Relaxed structures: ZrNiGe

Films of ZrNiGe with (11-20) faces were cut to different thicknesses. Each has the bulk's composition, and bare surfaces. Indices refer to the conventional cell of the ordered crystal (P63mc). The in-plane lattice was held at the bulk's, and all atoms relaxed.

The (11-20) surface of ZrNiGe (P63mc), 4.1 Å film, relaxed in r2SCAN:
12
Lattice="6.5731 0 0 0 7.0852 0 0 0 15.0361" pbc="T T F"
Ge 1.78 1.358 6.239
Ge 5.067 5.727 6.239
Ni 5.067 1.197 6.5
Ni 1.78 5.888 6.5
Zr 0.137 3.543 6.997
Zr 3.423 3.543 6.997
Zr 0.137 0 8.04
Zr 3.423 0 8.04
Ni 1.78 2.346 8.536
Ni 5.067 4.739 8.536
Ge 5.067 2.185 8.797
Ge 1.78 4.9 8.797

The (11-20) surface of ZrNiGe (P63mc), 4.1 Å film, relaxed in PBEsol:
12
Lattice="6.4837 0 0 0 7.0531 0 0 0 15.0361" pbc="T T F"
Ge 1.756 1.331 6.238
Ge 4.998 5.722 6.238
Ni 4.998 1.214 6.509
Ni 1.756 5.839 6.509
Zr 0.135 3.527 6.972
Zr 3.377 3.527 6.972
Zr 0.135 0 8.064
Zr 3.377 0 8.064
Ni 1.756 2.312 8.527
Ni 4.998 4.741 8.527
Ge 4.998 2.196 8.798
Ge 1.756 4.857 8.798

The (11-20) surface of ZrNiGe (P63mc), 4.1 Å film, relaxed in r2SCAN+rVV10:
12
Lattice="6.5471 0 0 0 7.0659 0 0 0 15.0361" pbc="T T F"
Ge 1.773 1.348 6.236
Ge 5.047 5.718 6.236
Ni 5.047 1.199 6.501
Ni 1.773 5.866 6.501
Zr 0.136 3.533 6.988
Zr 3.41 3.533 6.988
Zr 0.136 0 8.048
Zr 3.41 0 8.048
Ni 1.773 2.333 8.535
Ni 5.047 4.732 8.535
Ge 5.047 2.185 8.8
Ge 1.773 4.881 8.8

The (11-20) surface of ZrNiGe (P63mc), 6.1 Å film, relaxed in r2SCAN:
18
Lattice="6.5731 0 0 0 7.0852 0 0 0 17.0721" pbc="T T F"
Ge 1.474 1.231 6.365
Ge 4.761 5.854 6.365
Ni 5.522 1.074 6.615
Zr 3.253 3.525 6.59
Zr 6.54 3.56 6.59
Ni 2.235 6.011 6.615
Zr 0.062 0.001 8.536
Zr 3.349 -0.001 8.536
Ni 2.118 2.379 8.536
Ge 4.844 2.353 8.536
Ge 1.557 4.732 8.536
Ni 5.405 4.706 8.536
Ni 5.522 1.074 10.458
Zr 3.253 3.525 10.482
Zr 6.54 3.56 10.482
Ni 2.235 6.011 10.458
Ge 1.474 1.231 10.708
Ge 4.761 5.854 10.708

The (11-20) surface of ZrNiGe (P63mc), 6.1 Å film, relaxed in PBEsol:
18
Lattice="6.4837 0 0 0 7.0531 0 0 0 17.0721" pbc="T T F"
Ge 1.466 1.215 6.37
Ge 4.708 5.838 6.37
Ni 5.422 1.09 6.605
Zr 3.231 3.503 6.6
Zr 6.473 3.55 6.6
Ni 2.18 5.963 6.605
Zr 0.051 0.003 8.536
Ge 4.79 2.342 8.536
Ni 2.07 2.354 8.536
Ge 1.548 4.711 8.536
Ni 5.312 4.699 8.536
Zr 3.292 7.05 8.536
Ni 5.422 1.09 10.468
Zr 3.231 3.503 10.472
Zr 6.473 3.55 10.472
Ni 2.18 5.963 10.468
Ge 1.466 1.215 10.702
Ge 4.708 5.838 10.702

The (11-20) surface of ZrNiGe (P63mc), 6.1 Å film, relaxed in r2SCAN+rVV10:
18
Lattice="6.5471 0 0 0 7.0659 0 0 0 17.0721" pbc="T T F"
Ge 1.469 1.224 6.366
Ge 4.742 5.842 6.366
Ni 5.494 1.079 6.613
Zr 3.246 3.509 6.587
Zr 6.519 3.557 6.587
Ni 2.22 5.987 6.613
Zr 0.061 0.001 8.536
Ge 4.828 2.348 8.536
Ni 2.108 2.369 8.536
Ge 1.555 4.718 8.536
Ni 5.382 4.697 8.536
Zr 3.335 7.064 8.536
Ni 5.494 1.079 10.459
Zr 3.246 3.509 10.485
Zr 6.519 3.557 10.485
Ni 2.22 5.987 10.459
Ge 1.469 1.224 10.706
Ge 4.742 5.842 10.706
